Relaxed structures: W2TeO9

Hydrostatic pressure was applied to W2TeO9. The atoms and the lattice relaxed at each pressure.

W2TeO9 (Cmmm), at 2.5 GPa, relaxed in PBE (VASP):
{"group": "Cmmm", "cell": {"a": 7.411, "b": 12.709, "c": 3.815}, "sites": [["O", "2c", 0, 0.5, 0.5], ["O", "4f", 0.25, 0.25, 0.5], ["O", "4i", 0, 0.2141, 0], ["O", "8p", 0.1881, 0.3961, 0], ["Te", "2b", 0, 0.5, 0], ["W", "4e", 0.25, 0.25, 0]]}

W2TeO9 (Cmmm), at 5 GPa, relaxed in PBE (VASP):
{"group": "Cmmm", "cell": {"a": 7.375, "b": 12.642, "c": 3.8}, "sites": [["O", "2c", 0, 0.5, 0.5], ["O", "4f", 0.25, 0.25, 0.5], ["O", "4i", 0, 0.2132, 0], ["O", "8p", 0.1889, 0.3966, 0], ["Te", "2b", 0, 0.5, 0], ["W", "4e", 0.25, 0.25, 0]]}

W2TeO9 (Cmmm), at 10 GPa, relaxed in PBE (VASP):
{"group": "Cmmm", "cell": {"a": 7.308, "b": 12.519, "c": 3.774}, "sites": [["O", "2c", 0, 0.5, 0.5], ["O", "4f", 0.25, 0.25, 0.5], ["O", "4i", 0, 0.2115, 0], ["O", "8p", 0.1906, 0.3973, 0], ["Te", "2b", 0, 0.5, 0], ["W", "4e", 0.25, 0.25, 0]]}
